Relaxed structures: GeS2

In GeS2, one Ge atom in 8 was replaced by Fe or Zn. All runs used one cell of 24 atoms, in which the atoms and the lattice relaxed.

Fe substituting for Ge in GeS2 (P42/nmc), 1 in 8, spin-polarized, relaxed in r2SCAN+D3(BJ):
{"group": "I-4m2", "cell": {"a": 6.939, "c": 22.0}, "sites": [["Fe", "2a", 0, 0, 0], ["Ge", "2b", 0, 0, 0.5], ["Ge", "4f", 0, 0.5, 0.001], ["Ge", "8h", 0.25, 0.25, 0.25], ["S", "8i", 0, 0.2493, 0.5641], ["S", "8i", 0, 0.2498, 0.814], ["S", "8i", 0, 0.2505, 0.0632], ["S", "8i", 0, 0.2505, 0.314]]}

Fe substituting for Ge in GeS2 (P42/nmc), 1 in 8, spin-polarized, relaxed in rVV10 (doubtful):
{"group": "I-4m2", "cell": {"a": 7.055, "c": 21.514}, "sites": [["Fe", "2a", 0, 0, 0], ["Ge", "2b", 0, 0, 0.5], ["Ge", "4f", 0, 0.5, 0.0012], ["Ge", "8h", 0.2497, 0.2503, 0.25], ["S", "8i", 0, 0.2322, 0.0637], ["S", "8i", 0, 0.2494, 0.5668], ["S", "8i", 0, 0.2494, 0.8167], ["S", "8i", 0, 0.2507, 0.3171]]}

Zn substituting for Ge in GeS2 (P42/nmc), 1 in 8, relaxed in r2SCAN+D3(BJ):
{"group": "I-4m2", "cell": {"a": 6.91, "c": 22.139}, "sites": [["Ge", "2b", 0, 0, 0.5], ["Ge", "4f", 0, 0.5, 0.0065], ["Ge", "8h", 0.2497, 0.2503, 0.75], ["S", "8i", 0, 0.2499, 0.814], ["S", "8i", 0, 0.2506, 0.3138], ["S", "8i", 0, 0.2522, 0.0669], ["S", "8i", 0, 0.2537, 0.5623], ["Zn", "2a", 0, 0, 0]]}

Zn substituting for Ge in GeS2 (P42/nmc), 1 in 8, relaxed in rVV10:
{"group": "I-4m2", "cell": {"a": 7.042, "c": 21.858}, "sites": [["Ge", "2b", 0, 0, 0.5], ["Ge", "4f", 0, 0.5, 0.0069], ["Ge", "8h", 0.2497, 0.2503, 0.75], ["S", "8i", 0, 0.2501, 0.8163], ["S", "8i", 0, 0.2509, 0.3159], ["S", "8i", 0, 0.2517, 0.069], ["S", "8i", 0, 0.2537, 0.5644], ["Zn", "2a", 0, 0, 0]]}
